Zr4Mn2In5 (P2/m)

The starting structure is that of Zr4Co2In5 (P2/m), with Co replaced by Mn.

Method
VASP relaxed the atoms and the lattice in PBE, with PBE PAW potentials (Mn_pv, Zr_sv, In_d), a 520 eV cutoff, Gaussian smearing of 0.1 eV and 4×8×3 k-points along the computed cell's own vectors. The spins are collinear and spin–orbit coupling is left out, so no moment has an orbital part. An atom's moment is the part within a sphere round it, so the atoms' moments needn't add up to the cell's. In a test, such moments on V to Ni lay typically 0.2 to 0.4 μB from measured ordered moments. In a test, a search of spin orders like the one below ended with antiparallel spins for three in four known antiferromagnets, and with parallel ones for seven in eight ferromagnets.

Computing times, on virtual CPUs of a shared server
Method | k-points | Work | Runs | Total CPU time
PBE (VASP) | 4×8×3 | 1 cell of 11 atoms, relaxed | 9 | 16 h
A total includes any relaxation, mostly from another method's geometry, and further runs for band edges, spin states, other properties or references, whose cells and meshes can differ.

The PBE formation energy is against the pure elements, each relaxed by the same method, and has no fitted corrections. In a test on known compounds, such values lay typically 0.05 eV per atom from measured enthalpies, and over 0.18 in one case of ten. It doesn't show whether the crystal is stable against other compounds.

Structure
The crystal is monoclinic (P2/m). Its 11-atom cell in POSCAR format:
Zr4Mn2In5
1.0
7.5798 0 -0.0224
0 3.3606 0
-0.7863 0 9.0922
Mn Zr In
2 4 5
Direct
0.9283 0 0.3736
0.0717 0 0.6264
0.2082 0.5 0.4365
0.8171 0.5 0.1571
0.7918 0.5 0.5635
0.1829 0.5 0.8429
0.4534 0 0.6667
0.8457 0 0.8595
0.5 0 0
0.1543 0 0.1405
0.5466 0 0.3333

Spin moments in μB, in the same order of atoms:
PBE: 1.62 1.62 −0.19 −0.13 −0.19 −0.13 0.00 0.00 0.02 0.00 0.00

Results
Net spin moment of the 11-atom cell: PBE gives 2.37 μB
Formation energy: PBE gives −0.222 eV/atom
Volume: PBE gives 21.05 Å³ per atom

In PBE the state given has parallel spins, and no gap or one of under 0.1 eV. Its spins started with sizes of 4 μB on Mn. The crystal was first relaxed from a start with parallel spins, and two other patterns of signs were then tried at that geometry. The first state is the one given. The nearest other had antiparallel spins that cancel, and lay 4 meV per atom of Mn above it. So small a difference leaves the true order open. The relaxation kept the symmetry of the atoms and their starting spins. Any distortions of under 0.02 Å were then averaged out.